Relaxed structures: Ti3GeO8

One point defect at a time was put into Ti3GeO8: O vacancy (site 2 of 3); O vacancy (site 3 of 3); Ti vacancy (site 2 of 2). The perfect cell has 24 atoms. Its lattice was held, and the atoms relaxed.

Ti3GeO8 (Cmmm), relaxed in r2SCAN:
{"group": "Cmmm", "cell": {"a": 6.428, "b": 6.44, "c": 5.878}, "sites": [["Ge", "2c", 0, 0.5, 0.5], ["O", "4g", 0.1949, 0, 0], ["O", "4h", 0.2009, 0, 0.5], ["O", "8n", 0, 0.3072, 0.2575], ["Ti", "2b", 0, 0.5, 0], ["Ti", "4k", 0, 0, 0.2521]]}

A neutral O vacancy (site 2 of 3) in Ti3GeO8 (Cmmm), 24-atom cell, relaxed in r2SCAN:
{"group": "Imm2", "cell": {"a": 6.44, "b": 11.756, "c": 6.428}, "sites": [["Ge", "4d", 0, 0.2499, 0.4905], ["O", "2a", 0, 0, 0.8466], ["O", "2b", 0, 0.5, 0.2025], ["O", "2b", 0, 0.5, 0.7947], ["O", "4d", 0, 0.255, 0.2021], ["O", "4d", 0, 0.2554, 0.7861], ["O", "8e", 0.189, 0.123, 0.4928], ["O", "8e", 0.1986, 0.371, 0.5003], ["Ti", "2a", 0, 0, 0.5625], ["Ti", "2b", 0, 0.5, 0.5009], ["Ti", "4d", 0, 0.1481, 0.9854], ["Ti", "4d", 0, 0.3817, 0.9984]]}

A neutral O vacancy (site 2 of 3) in Ti3GeO8 (Cmmm), 24-atom cell, relaxed in PBEsol:
{"group": "Imm2", "cell": {"a": 6.441, "b": 11.727, "c": 6.43}, "sites": [["Ge", "4d", 0, 0.2501, 0.5098], ["O", "2a", 0, 0, 0.2049], ["O", "2a", 0, 0, 0.7973], ["O", "2b", 0, 0.5, 0.1523], ["O", "4d", 0, 0.244, 0.2123], ["O", "4d", 0, 0.2448, 0.7998], ["O", "8e", 0.1897, 0.3779, 0.5074], ["O", "8e", 0.1995, 0.1279, 0.4997], ["Ti", "2a", 0, 0, 0.4989], ["Ti", "2b", 0, 0.5, 0.4364], ["Ti", "4d", 0, 0.1177, 0.0014], ["Ti", "4d", 0, 0.3519, 0.015]]}

A neutral O vacancy (site 3 of 3) in Ti3GeO8 (Cmmm), 24-atom cell, relaxed in r2SCAN:
{"group": "Imm2", "cell": {"a": 6.44, "b": 11.756, "c": 6.428}, "sites": [["Ge", "2a", 0, 0, 0.5132], ["Ge", "2b", 0, 0.5, 0.3964], ["O", "2a", 0, 0, 0.2104], ["O", "2a", 0, 0, 0.8088], ["O", "2b", 0, 0.5, 0.8371], ["O", "4d", 0, 0.2476, 0.1996], ["O", "4d", 0, 0.2486, 0.8062], ["O", "8e", 0.1933, 0.3779, 0.4959], ["O", "8e", 0.1952, 0.1202, 0.5127], ["Ti", "4d", 0, 0.1216, 0.0126], ["Ti", "4d", 0, 0.2536, 0.4995], ["Ti", "4d", 0, 0.3689, 0.982]]}

A neutral O vacancy (site 3 of 3) in Ti3GeO8 (Cmmm), 24-atom cell, relaxed in PBEsol:
{"group": "Imm2", "cell": {"a": 6.441, "b": 11.727, "c": 6.43}, "sites": [["Ge", "2a", 0, 0, 0.4859], ["Ge", "2b", 0, 0.5, 0.6044], ["O", "2a", 0, 0, 0.1898], ["O", "2a", 0, 0, 0.79], ["O", "2b", 0, 0.5, 0.1627], ["O", "4d", 0, 0.248, 0.1944], ["O", "4d", 0, 0.248, 0.8008], ["O", "8e", 0.1942, 0.3768, 0.504], ["O", "8e", 0.1961, 0.1207, 0.4868], ["Ti", "4d", 0, 0.1217, 0.9866], ["Ti", "4d", 0, 0.2538, 0.5009], ["Ti", "4d", 0, 0.3681, 0.0193]]}

A neutral Ti vacancy (site 2 of 2) in Ti3GeO8 (Cmmm), 24-atom cell, spin-polarized, relaxed in r2SCAN:
23
Lattice="6.4282 0 0 0 -6.4405 0 -3.2141 3.2202 -5.8781" pbc="T T T"
O -1.27 0 -5.865
O 1.27 0 -5.865
Ti 0 -3.22 -5.783
Ti 0 0 -4.41
O 0 -1.965 -4.346
O 3.214 -1.103 -4.342
O 3.214 1.103 -4.342
O 0 1.965 -4.346
Ge 0 -3.22 -2.953
O -1.321 0 -2.959
O 1.321 0 -2.959
O 1.83 -3.22 -2.844
O 4.598 -3.22 -2.844
Ge 3.214 0 -2.834
Ti 3.214 -3.22 -1.686
O 3.214 -5.179 -1.484
O 0 -4.485 -1.524
O 0 -1.955 -1.524
O 3.214 -1.262 -1.484
Ti 0 0 -1.347
Ti 0 -3.22 -0.107
O 1.347 0 -0.145
O 5.081 0 -0.145

A neutral Ti vacancy (site 2 of 2) in Ti3GeO8 (Cmmm), 24-atom cell, spin-polarized, relaxed in PBEsol:
23
Lattice="6.43 0 0 0 -6.4409 0 -3.215 3.2205 -5.8636" pbc="T T T"
O -1.265 0 -5.859
O 1.265 0 -5.859
Ti 0 -3.22 -5.777
Ti 0 0 -4.405
O 0 -1.959 -4.341
O 3.215 -1.111 -4.339
O 3.215 1.111 -4.339
O 0 1.959 -4.341
O -1.307 0 -2.951
O 1.307 0 -2.951
Ge 0 -3.22 -2.934
O 1.832 -3.22 -2.838
O 4.598 -3.22 -2.838
Ge 3.215 0 -2.841
Ti 3.215 -3.22 -1.674
O 3.215 -5.175 -1.477
O 0 -4.491 -1.505
O 0 -1.95 -1.505
O 3.215 -1.266 -1.477
Ti 0 0 -1.35
O 1.354 0 -0.152
O 5.076 0 -0.152
Ti 0 -3.22 -0.072
